Computed properties of K5InO2S (P4/mmm)

K5InO2S was modelled from K5AuO2Te (P4/mmm) by replacing Te by S, then replacing Au by In.

We optimised the atoms and lattice with plane-wave PBEsol in our DFT code, keeping the symmetry. For comparison we relaxed it with the hybrid HSE06 (our DFT code), the machine-learned potential SevenNet-l3i5 and r2SCAN (VASP).

Computing times, on virtual CPUs of a shared AMD EPYC server
Method | k-points | One run
PBEsol (our DFT code) | 6×6×4 | 29 s on 1 CPU
r2SCAN (VASP) | 6×6×4 | not given
SCAN+rVV10 (VASP) | 6×6×4 | not given
HSE06 (our DFT code) | 6×6×4 | 62 s on 4 CPUs
SevenNet-l3i5 | n/a | under 1 s on 1 CPU
One run is the wall time to compute the 9-atom cell from scratch, at fixed geometry with those k-points, plus any analysis of its bands, orbitals and charges, which differs between methods.

A machine-learned potential finds that this structure, once disturbed, distorts and gains at least 100 meV per atom. The formation energy's elemental references include the S8 molecule. HSE06 tends to make a metal's bands too wide and its moments too large, so a GGA is often nearer to measurement. The density of states is a broadened average over interpolated bands, and can be 20% or more from the value at the Fermi level itself.

The crystal is tetragonal, P4/mmm (No. 123), with a = 5.183 Å, c = 9.513 Å. Its sites are O 2g (0, 0, 0.278); K 1a (0, 0, 0), 4i (0, 1/2, 0.232); S 1c (1/2, 1/2, 0); In 1b (0, 0, 1/2).

Property | PBEsol | HSE06 | SevenNet-l3i5 | r2SCAN
Formation energy (eV/atom) | −0.980 | −0.942 | −1.035 | −1.121
Volume per atom (Å³) | 28.39 | 29.39 | 29.34 | 28.85
Bulk modulus (GPa) | 22 | 20 | 28 | n/a
Density of states at E_F (states/eV per atom) | 0.28 | 0.19 | n/a | 0.26
Shear modulus (GPa) | 13 | 13 | 15 | n/a
Debye temperature from elasticity (K) | 252 | 250 | 269 | n/a
Highest phonon at Γ (cm⁻¹) | 412 | 406 | 435 | 425

It has no band gap in PBEsol. It has none in HSE06 either.

At 0 K, PBEsol finds it unstable, with imaginary vibration at the zone centre (down to 141i cm⁻¹).